Relaxed structures: MgO

One point defect at a time was put into MgO: O vacancy; Mg vacancy; Li interstitial. The perfect cell has 54 atoms. Its lattice was held, and the atoms relaxed.

A neutral O vacancy in MgO (Fm-3m), 54-atom cell, relaxed in PBE (VASP):
{"group": "Fm-3m", "cell": {"a": 12.741}, "sites": [["Mg", "4a", 0, 0, 0], ["Mg", "24e", 0, 0, 0.3324], ["Mg", "32f", 0.1666, 0.1666, 0.3334], ["Mg", "48h", 0, 0.1666, 0.1666], ["O", "24e", 0, 0, 0.1665], ["O", "32f", 0.1666, 0.1666, 0.1666], ["O", "48i", 0, 0.167, 0.333]]}

A neutral Mg vacancy in MgO (Fm-3m), 54-atom cell, spin-polarized, relaxed in PBE (VASP):
{"group": "Fm-3m", "cell": {"a": 12.741}, "sites": [["Mg", "24e", 0, 0, 0.1649], ["Mg", "32f", 0.1666, 0.1666, 0.1666], ["Mg", "48i", 0, 0.1637, 0.3363], ["O", "4a", 0, 0, 0], ["O", "24e", 0, 0, 0.3245], ["O", "32f", 0.1665, 0.1665, 0.3335], ["O", "48h", 0, 0.1666, 0.1666]]}

A neutral Li interstitial in MgO (Fm-3m), 54-atom cell, relaxed in PBE (VASP):
{"group": "F-43m", "cell": {"a": 12.741}, "sites": [["Li", "4c", 0.25, 0.25, 0.25], ["Mg", "4a", 0, 0, 0], ["Mg", "16e", 0.1559, 0.1559, 0.3441], ["Mg", "16e", 0.1671, 0.1671, 0.6671], ["Mg", "24f", 0, 0, 0.3329], ["Mg", "48h", 0.0005, 0.1665, 0.8335], ["O", "4b", 0, 0, 0.5], ["O", "16e", 0.1666, 0.1666, 0.8334], ["O", "16e", 0.1685, 0.1685, 0.1685], ["O", "24f", 0, 0, 0.1669], ["O", "48h", 0.0015, 0.1662, 0.6662]]}
